Relaxed structures: Xe

In pure Xe, every Xe atom was replaced by Ar or Kr. Each began in the structure of Xe, and the atoms and the lattice relaxed within its symmetry.

Xe (Fm-3m), relaxed in r2SCAN+rVV10 (VASP):
{"group": "Fm-3m", "cell": {"a": 6.119}, "sites": [["Xe", "4a", 0, 0, 0]]}

Ar (Fm-3m), relaxed in r2SCAN+rVV10 (VASP):
{"group": "Fm-3m", "cell": {"a": 5.148}, "sites": [["Ar", "4a", 0, 0, 0]]}

Kr (Fm-3m), relaxed in r2SCAN+rVV10 (VASP):
{"group": "Fm-3m", "cell": {"a": 5.577}, "sites": [["Kr", "4a", 0, 0, 0]]}
